TlTiSe2 (C2/c)

TlTiSe2 was built from RbTiSe2 (C2/c) by replacing Rb by Tl.

The geometry is from r2SCAN (VASP, 450 eV cutoff) under symmetry constraints. Single-point runs followed with the hybrid HSE06 (VASP). Values from PBEsol (VASP) follow a separate relaxation.

Computing times, on virtual CPUs of a shared Intel Xeon server
Method | k-points | One run
r2SCAN (VASP) | 5×5×5 | not given
r2SCAN (GPAW) | 5×5×5 | 7 min on 8 CPUs
PBEsol (VASP) | 5×5×5 | not given
LAK (VASP) | 5×5×5 | not given
Hartree-Fock (VASP) | 3×3×3 | not given
HSE06 (VASP) | 3×3×3 | not given
PBEsol+DMFT (w2dynamics) | 6×6×6 | not given
One run is the wall time to compute the 8-atom cell from scratch, at fixed geometry with those k-points, plus any analysis of its bands, orbitals and charges, which differs between methods. DMFT's k-points and times are for primitive cells, which can have fewer atoms, and one run covers its bands and all the iterations of its loop.

Spin-orbit coupling is left out of the properties listed below, though the crystal holds Tl. Bulk TlTiSe2 was computed with parallel spins. At its relaxed geometry under PBEsol, one antiparallel start ends about 65 meV per magnetic atom higher, and no other order was tried.

The crystal is monoclinic (C2/c). Its primitive cell in POSCAR format:
TlTiSe2
1.0
3.9465 -5.6254 -0.1782
3.9465 5.6254 -0.1782
-2.7351 0 5.5424
Ti Se Tl
2 4 2
Direct
0.4895 0.5105 0.25
0.5105 0.4895 0.75
0.818 0.5846 0.1421
0.182 0.4154 0.8579
0.4154 0.182 0.3579
0.5846 0.818 0.6421
0.8594 0.1406 0.25
0.1406 0.8594 0.75

Property | r2SCAN | HSE06 | PBEsol
Band gap (eV) | 0.67 | 1.42 | 0.00
Formation energy (eV/atom) | −0.958 | n/a | −0.719
Spin moment per atom (μB) | 0.25 | 0.25 | 0.25
Volume per atom (Å³) | 30.08 | n/a | 27.65

In r2SCAN the valence edge is mainly Ti d; the conduction edge is mainly Ti d. Hartree-Fock typically makes a semiconductor's gap 5.9 eV too wide. Hartree-Fock in the program VASP disagrees on the band gap, giving 4.40 eV. r2SCAN-L in the program VASP has no result, as it failed a test of convergence. The machine-learned potential PET-OMat-S has no result, as it relaxes the crystal to another structure. Dynamical mean-field theory (PBEsol+DMFT in w2dynamics; U = 3.7 eV and J = 0.57 eV on Ti d; a static U of 3 eV on Se p) describes the paramagnet at 600 K. Such results depend on U and J, and some true Mott insulators stay metals. The paramagnet is a metal whose quasiparticles are damped, so its mass enhancement is rough. It has a mass enhancement of 2.1 and no large unscreened d moment.